Relaxed structures: ZrNbO4

Biaxial strain was applied to ZrNbO4 in the (001) plane. Positive strain is tensile. The atoms and the rest of the lattice relaxed, so that the only stress is the imposed one.

ZrNbO4 (P-4m2), -1.5% biaxial strain in the (001) plane, relaxed in r2SCAN (VASP):
{"group": "P-4m2", "cell": {"a": 3.522, "c": 5.172}, "sites": [["Nb", "1a", 0, 0, 0], ["O", "2g", 0, 0.5, 0.2957], ["O", "2g", 0, 0.5, 0.8077], ["Zr", "1c", 0.5, 0.5, 0.5]]}

ZrNbO4 (P-4m2), -1.5% biaxial strain in the (001) plane, relaxed in PBEsol (VASP):
{"group": "P-4m2", "cell": {"a": 3.505, "c": 5.101}, "sites": [["Nb", "1a", 0, 0, 0], ["O", "2g", 0, 0.5, 0.2876], ["O", "2g", 0, 0.5, 0.8004], ["Zr", "1c", 0.5, 0.5, 0.5]]}

ZrNbO4 (P-4m2), -0.75% biaxial strain in the (001) plane, relaxed in r2SCAN (VASP):
{"group": "P-4m2", "cell": {"a": 3.548, "c": 5.149}, "sites": [["Nb", "1a", 0, 0, 0], ["O", "2g", 0, 0.5, 0.2964], ["O", "2g", 0, 0.5, 0.8083], ["Zr", "1c", 0.5, 0.5, 0.5]]}

ZrNbO4 (P-4m2), -0.75% biaxial strain in the (001) plane, relaxed in PBEsol (VASP):
{"group": "P-4m2", "cell": {"a": 3.532, "c": 5.08}, "sites": [["Nb", "1a", 0, 0, 0], ["O", "2g", 0, 0.5, 0.2884], ["O", "2g", 0, 0.5, 0.8012], ["Zr", "1c", 0.5, 0.5, 0.5]]}

ZrNbO4 (P-4m2), +0.75% biaxial strain in the (001) plane, relaxed in r2SCAN (VASP):
{"group": "P-4m2", "cell": {"a": 3.602, "c": 5.11}, "sites": [["Nb", "1a", 0, 0, 0], ["O", "2g", 0, 0.5, 0.298], ["O", "2g", 0, 0.5, 0.8098], ["Zr", "1c", 0.5, 0.5, 0.5]]}

ZrNbO4 (P-4m2), +0.75% biaxial strain in the (001) plane, relaxed in PBEsol (VASP):
{"group": "P-4m2", "cell": {"a": 3.586, "c": 5.041}, "sites": [["Nb", "1a", 0, 0, 0], ["O", "2g", 0, 0.5, 0.2902], ["O", "2g", 0, 0.5, 0.8029], ["Zr", "1c", 0.5, 0.5, 0.5]]}

ZrNbO4 (P-4m2), +1.5% biaxial strain in the (001) plane, relaxed in r2SCAN (VASP):
{"group": "P-4m2", "cell": {"a": 3.629, "c": 5.093}, "sites": [["Nb", "1a", 0, 0, 0], ["O", "2g", 0, 0.5, 0.2989], ["O", "2g", 0, 0.5, 0.8106], ["Zr", "1c", 0.5, 0.5, 0.5]]}

ZrNbO4 (P-4m2), +1.5% biaxial strain in the (001) plane, relaxed in PBEsol (VASP):
{"group": "P-4m2", "cell": {"a": 3.612, "c": 5.023}, "sites": [["Nb", "1a", 0, 0, 0], ["O", "2g", 0, 0.5, 0.2912], ["O", "2g", 0, 0.5, 0.8038], ["Zr", "1c", 0.5, 0.5, 0.5]]}

ZrNbO4 (P-4m2), +1.5% biaxial strain in the (001) plane, relaxed in optB88-vdW (CP2K):
{"group": "P-4m2", "cell": {"a": 3.644, "c": 5.107}, "sites": [["Nb", "1a", 0, 0, 0], ["O", "2g", 0, 0.5, 0.2975], ["O", "2g", 0, 0.5, 0.8076], ["Zr", "1c", 0.5, 0.5, 0.5]]}

ZrNbO4 (P-4m2), +1.5% biaxial strain in the (001) plane, other dimensions held, relaxed in r2SCAN (VASP):
{"group": "P-4m2", "cell": {"a": 3.629, "c": 5.128}, "sites": [["Nb", "1a", 0, 0, 0], ["O", "2g", 0, 0.5, 0.301], ["O", "2g", 0, 0.5, 0.8126], ["Zr", "1c", 0.5, 0.5, 0.5]]}

ZrNbO4 (P-4m2), +1.5% biaxial strain in the (001) plane, other dimensions held, relaxed in PBEsol (VASP):
{"group": "P-4m2", "cell": {"a": 3.612, "c": 5.058}, "sites": [["Nb", "1a", 0, 0, 0], ["O", "2g", 0, 0.5, 0.2937], ["O", "2g", 0, 0.5, 0.8063], ["Zr", "1c", 0.5, 0.5, 0.5]]}
